Relaxed structures: KNbO3

In KNbO3, one O atom in 21 was replaced by Si, As or Br. All runs used one cell of 35 atoms, in which the atoms and the lattice relaxed.

Si substituting for O in KNbO3 (R3m), 1 in 21, spin-polarized, relaxed in r2SCAN:
35
Lattice="0.1169 -0.0945 -7.1187 -5.7144 -6.5738 -2.3666 -2.9982 8.2852 -2.2145" pbc="T T T"
O -5.54 -1.792 -9.387
K -5.635 3.425 -9.399
Si -7.052 0.818 -9.103
O -4.339 5.789 -9.144
Nb -5.61 -3.39 -8.399
Nb -2.898 1.622 -8.283
K 0.064 -0.096 -7.121
O -4.199 -2.541 -6.971
O -4.39 2.432 -6.993
K -2.922 4.805 -7.041
O -5.829 -4.875 -6.881
K -5.533 -0.184 -6.911
O -2.827 -0.052 -6.936
O -1.387 2.447 -6.914
O -7.279 2.581 -6.758
O -5.753 4.912 -6.829
Nb -2.773 -1.717 -6.011
Nb -5.784 3.264 -5.92
K -5.71 -3.284 -4.696
K -2.909 1.706 -4.729
O -4.179 -0.945 -4.599
O -7.112 -0.847 -4.617
O -1.468 -0.782 -4.552
O -5.662 1.58 -4.63
O -1.537 4.233 -4.618
O -4.362 4.123 -4.504
O -3.084 6.639 -4.399
Nb -5.643 -0.088 -3.729
Nb -2.903 4.957 -3.601
Nb -0.301 0.151 -3.454
K -2.872 -1.724 -2.322
O -4.207 0.819 -2.257
O -4.349 -4.176 -2.18
O -2.938 3.326 -2.161
O -1.463 0.903 -2.046

Si substituting for O in KNbO3 (R3m), 1 in 21, spin-polarized, relaxed in PBEsol:
35
Lattice="0.1082 -0.0758 -7.0618 -5.675 -6.5442 -2.3372 -2.9746 8.2579 -2.2216" pbc="T T T"
O -5.513 -1.754 -9.322
K -5.614 3.434 -9.333
O -4.285 5.776 -9.124
Si -6.992 0.827 -9.014
Nb -5.588 -3.343 -8.308
Nb -2.913 1.655 -8.191
K 0.055 -0.07 -7.052
K -2.913 4.811 -6.992
O -4.176 -2.521 -6.927
O -2.808 -0.037 -6.893
O -4.366 2.433 -6.943
O -1.395 2.454 -6.876
O -5.773 -4.853 -6.845
K -5.492 -0.17 -6.842
O -5.715 4.908 -6.81
O -7.247 2.575 -6.742
Nb -2.74 -1.698 -5.958
Nb -5.78 3.284 -5.848
K -5.683 -3.257 -4.656
K -2.893 1.718 -4.688
O -4.137 -0.935 -4.572
O -7.07 -0.834 -4.583
O -5.639 1.596 -4.596
O -1.499 4.21 -4.606
O -1.447 -0.789 -4.537
O -4.334 4.119 -4.491
O -3.037 6.622 -4.412
Nb -5.588 -0.077 -3.685
Nb -2.876 4.95 -3.572
Nb -0.299 0.164 -3.408
K -2.848 -1.704 -2.3
O -4.304 -4.155 -2.183
O -4.21 0.819 -2.247
O -2.92 3.32 -2.166
O -1.468 0.894 -2.039

Si substituting for O in KNbO3 (R3m), 1 in 21, spin-polarized, relaxed in r2SCAN+D3(BJ)-ATM:
35
Lattice="0.1217 -0.095 -7.0959 -5.6936 -6.5538 -2.3556 -2.9914 8.2637 -2.2045" pbc="T T T"
O -5.517 -1.781 -9.356
K -5.613 3.416 -9.363
Si -7.024 0.818 -9.068
O -4.316 5.772 -9.118
Nb -5.587 -3.379 -8.361
Nb -2.883 1.616 -8.25
K 0.07 -0.096 -7.095
O -4.379 2.426 -6.966
K -2.911 4.791 -7.012
O -5.803 -4.858 -6.86
O -4.184 -2.535 -6.95
K -5.513 -0.18 -6.879
O -2.813 -0.048 -6.915
O -1.386 2.441 -6.892
O -5.735 4.905 -6.807
O -7.263 2.575 -6.734
Nb -2.754 -1.716 -5.987
Nb -5.769 3.257 -5.89
K -5.69 -3.273 -4.675
K -2.896 1.702 -4.708
O -4.159 -0.94 -4.586
O -7.092 -0.842 -4.597
O -5.648 1.583 -4.608
O -1.527 4.221 -4.604
O -1.457 -0.786 -4.543
O -4.352 4.114 -4.49
O -3.074 6.626 -4.385
Nb -5.619 -0.088 -3.706
Nb -2.892 4.945 -3.581
Nb -0.291 0.147 -3.44
K -2.86 -1.718 -2.311
O -4.199 0.814 -2.252
O -4.331 -4.164 -2.174
O -2.933 3.322 -2.154
O -1.459 0.903 -2.038

As substituting for O in KNbO3 (R3m), 1 in 21, spin-polarized, relaxed in r2SCAN:
35
Lattice="0.4841 -0.3021 -7.2196 -5.5686 -6.4176 -2.2953 -3.288 8.3045 -1.8586" pbc="T T T"
O -5.258 -1.79 -9.278
K -5.271 3.289 -9.191
As -7.012 0.813 -8.972
O -4.447 5.801 -8.671
Nb -2.32 1.288 -8.323
Nb -5.175 -3.457 -8.236
K -2.739 4.507 -6.997
O -4.041 -2.509 -6.881
O -2.597 -0.061 -6.935
O -1.175 2.272 -6.947
O -5.518 -4.872 -6.812
K -5.281 -0.135 -6.8
O -4.546 2.535 -6.696
O -7.439 2.698 -6.309
Nb -2.48 -1.798 -5.828
Nb -5.754 3.241 -5.572
K -2.749 1.581 -4.684
K -5.464 -3.233 -4.561
O -2.689 -3.269 -4.539
O -1.444 -0.792 -4.477
O -1.561 4.129 -4.533
O -4.26 -0.753 -4.439
O -7.098 -0.743 -4.424
O -5.782 1.732 -4.275
O -4.446 4.17 -4.263
O -3.182 6.619 -4.136
Nb 0.096 -0.082 -3.475
Nb -5.58 -0.023 -3.404
Nb -2.797 4.807 -3.422
K -2.716 -1.742 -2.218
O -4.291 0.906 -2.092
O -1.471 0.851 -2.096
O -2.997 3.36 -2.048
K -3.3 8.235 -1.954
O -4.357 -3.98 -1.929

As substituting for O in KNbO3 (R3m), 1 in 21, spin-polarized, relaxed in PBEsol:
35
Lattice="0.3959 -0.2499 -7.1518 -5.5716 -6.4249 -2.2954 -3.2038 8.2664 -1.9341" pbc="T T T"
O -5.31 -1.761 -9.256
K -5.329 3.328 -9.165
As -6.99 0.816 -8.999
O -4.41 5.805 -8.732
Nb -2.416 1.35 -8.253
Nb -5.242 -3.419 -8.191
K -2.778 4.565 -6.965
O -4.081 -2.493 -6.865
O -2.655 -0.032 -6.899
O -1.238 2.312 -6.905
O -5.546 -4.861 -6.793
K -5.327 -0.122 -6.786
O -4.493 2.505 -6.731
O -7.375 2.661 -6.364
Nb -2.535 -1.761 -5.79
Nb -5.711 3.224 -5.603
K -2.762 1.595 -4.661
O -2.702 -3.271 -4.535
K -5.474 -3.239 -4.548
O -7.059 -0.772 -4.467
O -4.222 -0.789 -4.49
O -1.464 -0.783 -4.461
O -1.533 4.108 -4.545
O -5.734 1.698 -4.324
O -4.408 4.145 -4.304
O -3.127 6.593 -4.193
Nb -5.543 -0.043 -3.436
Nb 0.042 -0.044 -3.423
Nb -2.774 4.799 -3.433
K -2.727 -1.736 -2.209
O -4.244 0.871 -2.145
O -1.46 0.863 -2.095
O -2.985 3.354 -2.065
O -4.337 -4 -1.97
K -3.24 8.215 -2.002

As substituting for O in KNbO3 (R3m), 1 in 21, spin-polarized, relaxed in r2SCAN+D3(BJ)-ATM:
35
Lattice="0.392 -0.2493 -7.1593 -5.5817 -6.4335 -2.3006 -3.2007 8.2697 -1.9384" pbc="T T T"
O -5.312 -1.768 -9.262
K -5.34 3.327 -9.188
As -7.006 0.817 -9.007
O -4.401 5.804 -8.759
Nb -2.439 1.351 -8.258
Nb -5.255 -3.431 -8.209
K -2.784 4.566 -6.962
O -4.074 -2.505 -6.876
O -2.656 -0.035 -6.903
O -1.238 2.315 -6.906
O -5.563 -4.864 -6.793
K -5.339 -0.138 -6.797
O -4.483 2.489 -6.758
O -7.374 2.663 -6.372
Nb -2.532 -1.777 -5.813
Nb -5.708 3.207 -5.633
K -2.773 1.592 -4.657
O -2.687 -3.281 -4.552
K -5.493 -3.244 -4.554
O -7.063 -0.771 -4.469
O -4.226 -0.803 -4.487
O -1.471 -0.783 -4.464
O -1.54 4.12 -4.54
O -5.714 1.691 -4.344
O -4.403 4.147 -4.32
O -3.136 6.611 -4.185
Nb -5.551 -0.055 -3.451
Nb 0.027 -0.046 -3.433
Nb -2.788 4.807 -3.436
K -2.739 -1.739 -2.212
O -4.251 0.873 -2.141
O -1.473 0.876 -2.092
O -2.988 3.364 -2.066
O -4.347 -4.01 -1.978
K -0.04 -0.035 -0.067

Br substituting for O in KNbO3 (R3m), 1 in 21, relaxed in r2SCAN:
35
Lattice="0.2715 -0.1503 -7.081 -5.6007 -6.4753 -2.2811 -3.0794 8.2628 -2.0768" pbc="T T T"
O -5.366 -1.752 -9.272
K -5.446 3.404 -9.208
Br -6.979 0.907 -9.034
O -4.268 5.797 -8.956
Nb -5.324 -3.413 -8.155
Nb -2.758 1.592 -8.026
K 0.178 -0.122 -7.056
O -4.076 -2.5 -6.891
O -2.696 -0.031 -6.894
O -4.292 2.431 -6.879
O -1.331 2.388 -6.891
K -2.786 4.763 -6.887
O -5.638 -4.833 -6.775
K -5.437 -0.158 -6.8
O -5.724 4.91 -6.707
O -7.286 2.617 -6.545
Nb -2.536 -1.759 -5.84
Nb -5.627 3.203 -5.699
K -2.793 1.684 -4.567
K -5.555 -3.232 -4.542
O -4.148 -0.875 -4.537
O -7.047 -0.766 -4.47
O -1.392 -0.789 -4.488
O -5.593 1.606 -4.538
O -1.549 4.192 -4.517
O -4.393 4.132 -4.433
O -3.108 6.668 -4.282
Nb -5.444 -0.113 -3.503
Nb -2.805 4.907 -3.409
Nb -0.225 0.125 -3.214
K -2.783 -1.745 -2.217
O -4.25 0.849 -2.189
O -4.31 -4.095 -2.071
O -1.511 0.917 -2.121
O -2.984 3.366 -2.12

Br substituting for O in KNbO3 (R3m), 1 in 21, relaxed in PBEsol:
35
Lattice="0.2279 -0.1305 -7.0352 -5.5951 -6.4655 -2.2828 -3.032 8.2206 -2.1027" pbc="T T T"
O -5.374 -1.754 -9.248
K -5.462 3.389 -9.152
Br -6.967 0.888 -9.031
O -4.226 5.753 -8.968
Nb -5.339 -3.406 -8.137
Nb -2.818 1.621 -7.964
K 0.123 -0.101 -7.006
O -4.075 -2.505 -6.891
O -2.716 -0.029 -6.866
O -1.333 2.384 -6.867
O -5.635 -4.826 -6.778
K -5.449 -0.157 -6.784
O -4.286 2.426 -6.849
K -2.799 4.757 -6.843
O -5.701 4.887 -6.706
O -7.26 2.585 -6.57
Nb -2.549 -1.743 -5.824
Nb -5.668 3.224 -5.638
K -5.567 -3.226 -4.556
O -4.122 -0.891 -4.556
O -7.006 -0.783 -4.484
O -1.395 -0.795 -4.49
O -5.575 1.591 -4.539
K -2.797 1.691 -4.549
O -1.527 4.162 -4.514
O -4.363 4.116 -4.423
O -3.075 6.639 -4.297
Nb -5.414 -0.124 -3.51
Nb -2.792 4.89 -3.396
Nb -0.239 0.127 -3.2
K -2.777 -1.722 -2.212
O -4.225 0.829 -2.204
O -4.25 -4.114 -2.121
O -1.518 0.919 -2.124
O -2.967 3.35 -2.115

Br substituting for O in KNbO3 (R3m), 1 in 21, relaxed in r2SCAN+D3(BJ)-ATM:
35
Lattice="0.2442 -0.1369 -7.0522 -5.5967 -6.4694 -2.2811 -3.0498 8.2377 -2.0942" pbc="T T T"
O -5.371 -1.752 -9.257
K -5.455 3.395 -9.172
Br -6.971 0.897 -9.032
O -4.242 5.773 -8.964
Nb -5.33 -3.41 -8.147
Nb -2.795 1.609 -7.988
K 0.144 -0.107 -7.026
O -4.077 -2.502 -6.89
O -2.706 -0.029 -6.879
O -4.287 2.43 -6.859
O -1.334 2.387 -6.876
K -2.795 4.761 -6.857
O -5.634 -4.828 -6.778
K -5.446 -0.155 -6.788
O -5.708 4.897 -6.71
O -7.269 2.6 -6.558
Nb -2.544 -1.751 -5.83
Nb -5.649 3.215 -5.663
K -5.563 -3.229 -4.551
K -2.794 1.688 -4.555
O -4.133 -0.884 -4.549
O -7.024 -0.774 -4.475
O -1.395 -0.791 -4.488
O -5.579 1.597 -4.539
O -1.537 4.175 -4.512
O -4.379 4.126 -4.425
O -3.087 6.652 -4.293
Nb -5.424 -0.121 -3.509
Nb -2.798 4.897 -3.399
Nb -0.235 0.126 -3.206
K -2.779 -1.729 -2.212
O -4.232 0.836 -2.199
O -4.272 -4.106 -2.105
O -1.514 0.919 -2.125
O -2.975 3.358 -2.116
